Computed properties of TaGeSb (P4/nmm)

The starting structure is a calculated one from the Alexandria database (agm002152715).

Our DFT code relaxed the cell in r2SCAN, with our DFT code's soft PAW datasets, plane waves to 500 eV, Gaussian smearing of 0.1 eV. That geometry also served for the hybrid HISS+SOC (our DFT code). A copy was also relaxed with PBEsol (our DFT code) and the machine-learned potential PET-OMAD-S.

Computing times, on virtual CPUs of a shared AMD EPYC server
Method | k-points | One run
r2SCAN (our DFT code) | 10×10×4 | 48 s on 1 CPU
r2SCAN (VASP) | 10×10×4 | not given
PBEsol (our DFT code) | 10×10×4 | 30 s on 1 CPU
mBEEF (VASP) | 10×10×4 | not given
r2SCAN+SOC (our DFT code) | 10×10×4 | 2.2 min on 1 CPU
HSE06 (our DFT code) | 10×10×4 | 66 s on 6 CPUs
HISS+SOC (our DFT code) | 10×10×4 | 3.8 min on 16 CPUs
PET-OMAD-S | n/a | under 1 s on 1 CPU
One run is the wall time to compute the 6-atom cell from scratch, at fixed geometry with those k-points, plus any analysis of its bands, orbitals and charges, which differs between methods.

HISS+SOC tends to make a metal's bands too wide and its moments too large, so a GGA is often nearer to measurement. HISS is a doubly range-separated hybrid on PBE, with exact exchange only at middle range. The density of states is a broadened average over interpolated bands, and can be 20% or more from the value at the Fermi level itself.

The crystal is tetragonal (P4/nmm). Its primitive cell in extended XYZ format, in Å:
6
Lattice="3.7425 0 0 0 3.7425 0 0 0 8.1654" pbc="T T T"
Ge 0 0 0
Ge 1.871 1.871 0
Sb 1.871 0 5.011
Sb 0 1.871 3.154
Ta 1.871 0 2.005
Ta 0 1.871 6.16

At 0 K, PBEsol finds no imaginary vibration at the zone centre.

Formation energy (eV/atom): r2SCAN gives −0.204, PBEsol gives −0.263, PET-OMAD-S gives −0.271
Volume per atom (Å³): r2SCAN gives 19.06, PBEsol gives 18.70, PET-OMAD-S gives 18.75
Bulk modulus (GPa): PBEsol gives 141, PET-OMAD-S gives 132
Density of states at E_F (states/eV per atom): r2SCAN gives 0.28, PBEsol gives 0.31, HISS+SOC gives 0.22
Shear modulus (GPa): PBEsol gives 89, PET-OMAD-S gives 78
Debye temperature from elasticity (K): PBEsol gives 352, PET-OMAD-S gives 331
Highest phonon at Γ (cm⁻¹): PBEsol gives 237, PET-OMAD-S gives 227

It has no band gap in r2SCAN, and the states at the Fermi level are mainly Ta d. It has none in HSE06 or HISS+SOC either.